Relaxed structures: CdZnO2

In CdZnO2, one Cd atom in 12 (site 2 of 3) was replaced by Al, In or Sn. All runs used one cell of 48 atoms, in which the atoms and the lattice relaxed.

CdZnO2 (P3m1), relaxed in PBE:
{"group": "P3m1", "cell": {"a": 3.437, "c": 17.006}, "sites": [["Cd", "1a", 0, 0, 0.1474], ["Cd", "1a", 0, 0, 0.5138], ["Cd", "1b", "1/3", "2/3", 0.3306], ["O", "1a", 0, 0, 0.016], ["O", "1a", 0, 0, 0.3843], ["O", "1a", 0, 0, 0.7158], ["O", "1b", "1/3", "2/3", 0.201], ["O", "1b", "1/3", "2/3", 0.5668], ["O", "1b", "1/3", "2/3", 0.8658], ["Zn", "1a", 0, 0, 0.8326], ["Zn", "1b", "1/3", "2/3", 0.6826], ["Zn", "1b", "1/3", "2/3", 0.9826]]}

Al substituting for Cd (site 2 of 3) in CdZnO2 (P3m1), 1 in 12, relaxed in PBE:
{"group": "P3m1", "cell": {"a": 6.856, "c": 16.821}, "sites": [["Al", "1a", 0, 0, 0.8518], ["Cd", "1a", 0, 0, 0.4873], ["Cd", "1b", "1/3", "2/3", 0.6659], ["Cd", "3d", 0.0006, 0.5003, 0.8503], ["Cd", "3d", 0.3286, 0.1643, 0.6753], ["Cd", "3d", 0.5008, 0.0015, 0.4885], ["O", "1a", 0, 0, 0.2836], ["O", "1a", 0, 0, 0.6188], ["O", "1a", 0, 0, 0.9608], ["O", "1b", "1/3", "2/3", 0.1327], ["O", "1b", "1/3", "2/3", 0.4351], ["O", "1b", "1/3", "2/3", 0.7973], ["O", "3d", 0.0008, 0.5004, 0.9818], ["O", "3d", 0.2825, 0.1413, 0.8127], ["O", "3d", 0.33, 0.165, 0.1294], ["O", "3d", 0.3339, 0.1669, 0.4342], ["O", "3d", 0.5002, 0.0004, 0.2826], ["O", "3d", 0.5042, 0.0085, 0.6208], ["Zn", "1a", 0, 0, 0.1664], ["Zn", "1b", "1/3", "2/3", 0.0155], ["Zn", "1b", "1/3", "2/3", 0.3176], ["Zn", "3d", 0.3341, 0.167, 0.3174], ["Zn", "3d", 0.3342, 0.1671, 0.012], ["Zn", "3d", 0.5002, 0.0004, 0.1648]]}

In substituting for Cd (site 2 of 3) in CdZnO2 (P3m1), 1 in 12, relaxed in PBE:
{"group": "P3m1", "cell": {"a": 6.888, "c": 17.003}, "sites": [["Cd", "1a", 0, 0, 0.4855], ["Cd", "1b", "1/3", "2/3", 0.6687], ["Cd", "3d", 0.0002, 0.5001, 0.4858], ["Cd", "3d", 0.0024, 0.5012, 0.8535], ["Cd", "3d", 0.3333, 0.1666, 0.668], ["In", "1a", 0, 0, 0.8506], ["O", "1a", 0, 0, 0.2845], ["O", "1a", 0, 0, 0.6161], ["O", "1a", 0, 0, 0.9764], ["O", "1b", "1/3", "2/3", 0.1346], ["O", "1b", "1/3", "2/3", 0.4332], ["O", "1b", "1/3", "2/3", 0.799], ["O", "3d", 0.0003, 0.5001, 0.9843], ["O", "3d", 0.3215, 0.1607, 0.8017], ["O", "3d", 0.3319, 0.1659, 0.1334], ["O", "3d", 0.3336, 0.1668, 0.4335], ["O", "3d", 0.5002, 0.0003, 0.284], ["O", "3d", 0.5002, 0.0004, 0.6163], ["Zn", "1a", 0, 0, 0.1682], ["Zn", "1b", "1/3", "2/3", 0.0183], ["Zn", "1b", "1/3", "2/3", 0.3175], ["Zn", "3d", 0.0002, 0.5001, 0.1676], ["Zn", "3d", 0.3336, 0.1668, 0.3178], ["Zn", "3d", 0.3371, 0.1686, 0.0174]]}

Sn substituting for Cd (site 2 of 3) in CdZnO2 (P3m1), 1 in 12, relaxed in PBE:
{"group": "P3m1", "cell": {"a": 6.875, "c": 17.079}, "sites": [["Cd", "1a", 0, 0, 0.4836], ["Cd", "1b", "1/3", "2/3", 0.6704], ["Cd", "3d", 0.0006, 0.5003, 0.4858], ["Cd", "3d", 0.0008, 0.5004, 0.8542], ["Cd", "3d", 0.332, 0.166, 0.6664], ["O", "1a", 0, 0, 0.2843], ["O", "1a", 0, 0, 0.6131], ["O", "1a", 0, 0, 0.9803], ["O", "1b", "1/3", "2/3", 0.1346], ["O", "1b", "1/3", "2/3", 0.4329], ["O", "1b", "1/3", "2/3", 0.8001], ["O", "3d", 0, 0.5, 0.284], ["O", "3d", 0.0013, 0.5007, 0.6157], ["O", "3d", 0.3146, 0.1573, 0.8002], ["O", "3d", 0.3327, 0.1664, 0.1342], ["O", "3d", 0.335, 0.1675, 0.4328], ["O", "3d", 0.5001, 0.0003, 0.9846], ["Sn", "1a", 0, 0, 0.8523], ["Zn", "1a", 0, 0, 0.1684], ["Zn", "1b", "1/3", "2/3", 0.0187], ["Zn", "1b", "1/3", "2/3", 0.3176], ["Zn", "3d", 0.0003, 0.5002, 0.168], ["Zn", "3d", 0.334, 0.167, 0.3176], ["Zn", "3d", 0.3375, 0.1687, 0.0185]]}
